Monoclinic Ti5O from first principles

The starting structure is a calculated one from the Alexandria database (agm005546790).

Our DFT code relaxed the cell in r2SCAN, with our DFT code's soft PAW datasets, plane waves to 500 eV, Gaussian smearing of 0.1 eV. That geometry also served for the hybrid HSE06 (our DFT code). A copy was also relaxed with PBEsol (our DFT code) and the machine-learned potential MACE-MPA-0.

Computing times, on virtual CPUs of a shared AMD EPYC server
Method | k-points | One run
r2SCAN (our DFT code) | 8×8×5 | 2.5 min on 1 CPU
r2SCAN (VASP) | 8×8×5 | not given
PBEsol (our DFT code) | 8×8×5 | 83 s on 1 CPU
OFR2 (VASP) | 8×8×5 | not given
r2SCAN+rVV10 (our DFT code) | 8×8×5 | 90 s on 1 CPU
HSE06 (our DFT code) | 8×8×5 | 65 s on 12 CPUs
HSE12 (our DFT code) | 8×8×5 | 95 s on 12 CPUs
MACE-MPA-0 | n/a | under 1 s on 1 CPU
PBEsol+DMFT (w2dynamics) | 8×8×4 | not given
One run is the wall time to compute the 12-atom cell from scratch, at fixed geometry with those k-points, plus any analysis of its bands, orbitals and charges, which differs between methods. DMFT's k-points and times are for primitive cells, which can have fewer atoms, and one run covers its bands and all the iterations of its loop.

HSE06 tends to make a metal's bands too wide and its moments too large, so a GGA is often nearer to measurement. The density of states is a broadened average over interpolated bands, and can be 20% or more from the value at the Fermi level itself.

Formation energy (eV/atom): r2SCAN gives −1.032, PBEsol gives −1.004, MACE-MPA-0 gives −0.969
Volume per atom (Å³): r2SCAN gives 14.87, PBEsol gives 14.47, MACE-MPA-0 gives 14.83
Bulk modulus (GPa): MACE-MPA-0 gives 130
Density of states within 0.4 eV of E_F (states/eV per atom): r2SCAN gives 0.76, HSE06 gives 0.48, PBEsol gives 0.86

It has no band gap in r2SCAN, and the states at the Fermi level are mainly Ti d. It has none in HSE06 or HSE12 either. Dynamical mean-field theory (PBEsol+DMFT in w2dynamics; U = 4.6 eV and J = 0.57 eV on Ti d; a static U of 8 eV on O p) describes the paramagnet at 600 K. Such results depend on U and J, and some true Mott insulators stay metals. The paramagnet is a Fermi liquid. It has a mass enhancement of 1.2 and no large unscreened d moment.

At 0 K, PBEsol finds no imaginary vibration at the zone centre.

The crystal is monoclinic (C2/c). Its primitive cell in fractional coordinates:
a, b, c = 5.57, 5.57, 7.579 Å; α, β, γ = 108.76°, 108.76°, 54.48°
O 0 0 0.5
O 0 0 0
Ti 0.8407 0.1593 0.75
Ti 0.1593 0.8407 0.25
Ti 0.774 0.4345 0.4488
Ti 0.226 0.5655 0.5512
Ti 0.5655 0.226 0.0512
Ti 0.4345 0.774 0.9488
Ti 0.0344 0.3667 0.1467
Ti 0.9656 0.6333 0.8533
Ti 0.6333 0.9656 0.3533
Ti 0.3667 0.0344 0.6467